Relaxed structures: Ta2NbCN2

A uniaxial stress strained Ta2NbCN2 along [010]. Positive strain is tensile. Indices refer to the conventional cell of the ordered crystal (Pm). On the hexagonal axes of the simpler crystal in which C and N aren't told apart, [010] is of the type <0001>. The atoms and the rest of the lattice relaxed, so that the only stress is the imposed one.

Ta2NbCN2 (Pm), +0.75% uniaxial strain along [010], relaxed in r2SCAN (VASP):
{"group": "Pm", "cell": {"a": 5.203, "b": 2.949, "c": 5.28, "beta": 119.43}, "sites": [["C", "1a", 0.609, 0, 0.9985], ["N", "1a", 0.3852, 0, 0.3909], ["N", "1a", 0.9997, 0, 0.611], ["Nb", "1b", 0.6646, 0.5, 0.331], ["Ta", "1a", 0.0083, 0, 0.0001], ["Ta", "1b", 0.3333, 0.5, 0.6685]]}

Ta2NbCN2 (Pm), +0.75% uniaxial strain along [010], relaxed in PBE (VASP):
{"group": "Pm", "cell": {"a": 5.217, "b": 2.957, "c": 5.295, "beta": 119.43}, "sites": [["C", "1a", 0.6081, 0, 0.999], ["N", "1a", 0.3861, 0, 0.3912], ["N", "1a", 0.9994, 0, 0.6102], ["Nb", "1b", 0.6648, 0.5, 0.3311], ["Ta", "1a", 0.008, 0, 0], ["Ta", "1b", 0.3336, 0.5, 0.6685]]}

Ta2NbCN2 (Pm), +1.5% uniaxial strain along [010], relaxed in r2SCAN (VASP):
{"group": "Pm", "cell": {"a": 5.195, "b": 2.971, "c": 5.273, "beta": 119.42}, "sites": [["C", "1a", 0.6087, 0, 0.9985], ["N", "1a", 0.3854, 0, 0.3912], ["N", "1a", 0.9997, 0, 0.6108], ["Nb", "1b", 0.6646, 0.5, 0.331], ["Ta", "1a", 0.0084, 0, 0.0001], ["Ta", "1b", 0.3333, 0.5, 0.6685]]}

Ta2NbCN2 (Pm), +1.5% uniaxial strain along [010], relaxed in PBE (VASP):
{"group": "Pm", "cell": {"a": 5.209, "b": 2.979, "c": 5.288, "beta": 119.43}, "sites": [["C", "1a", 0.6078, 0, 0.999], ["N", "1a", 0.3863, 0, 0.3915], ["N", "1a", 0.9994, 0, 0.61], ["Nb", "1b", 0.6648, 0.5, 0.331], ["Ta", "1a", 0.0082, 0, 0], ["Ta", "1b", 0.3336, 0.5, 0.6685]]}

Ta2NbCN2 (Pm), +2.25% uniaxial strain along [010], relaxed in r2SCAN (VASP):
{"group": "Pm", "cell": {"a": 5.187, "b": 2.993, "c": 5.267, "beta": 119.41}, "sites": [["C", "1a", 0.6084, 0, 0.9985], ["N", "1a", 0.3855, 0, 0.3914], ["N", "1a", 0.9997, 0, 0.6106], ["Nb", "1b", 0.6646, 0.5, 0.3309], ["Ta", "1a", 0.0085, 0, 0.0001], ["Ta", "1b", 0.3333, 0.5, 0.6685]]}

Ta2NbCN2 (Pm), +2.25% uniaxial strain along [010], relaxed in PBE (VASP):
{"group": "Pm", "cell": {"a": 5.201, "b": 3.001, "c": 5.282, "beta": 119.42}, "sites": [["C", "1a", 0.6075, 0, 0.9989], ["N", "1a", 0.3865, 0, 0.3918], ["N", "1a", 0.9994, 0, 0.6098], ["Nb", "1b", 0.6648, 0.5, 0.331], ["Ta", "1a", 0.0083, 0, 0], ["Ta", "1b", 0.3336, 0.5, 0.6685]]}

Ta2NbCN2 (Pm), +2.25% uniaxial strain along [010], other dimensions held, relaxed in r2SCAN (VASP):
{"group": "Pm", "cell": {"a": 5.211, "b": 2.993, "c": 5.286, "beta": 119.44}, "sites": [["C", "1a", 0.609, 0, 0.9984], ["N", "1a", 0.3849, 0, 0.3908], ["N", "1a", 0.9999, 0, 0.6114], ["Nb", "1b", 0.6645, 0.5, 0.3308], ["Ta", "1a", 0.0085, 0, 0.0001], ["Ta", "1b", 0.3333, 0.5, 0.6686]]}

Ta2NbCN2 (Pm), +2.25% uniaxial strain along [010], other dimensions held, relaxed in PBE (VASP):
{"group": "Pm", "cell": {"a": 5.225, "b": 3.001, "c": 5.302, "beta": 119.44}, "sites": [["C", "1a", 0.6081, 0, 0.9988], ["N", "1a", 0.3858, 0, 0.3911], ["N", "1a", 0.9996, 0, 0.6105], ["Nb", "1b", 0.6647, 0.5, 0.3309], ["Ta", "1a", 0.0082, 0, 0], ["Ta", "1b", 0.3336, 0.5, 0.6686]]}
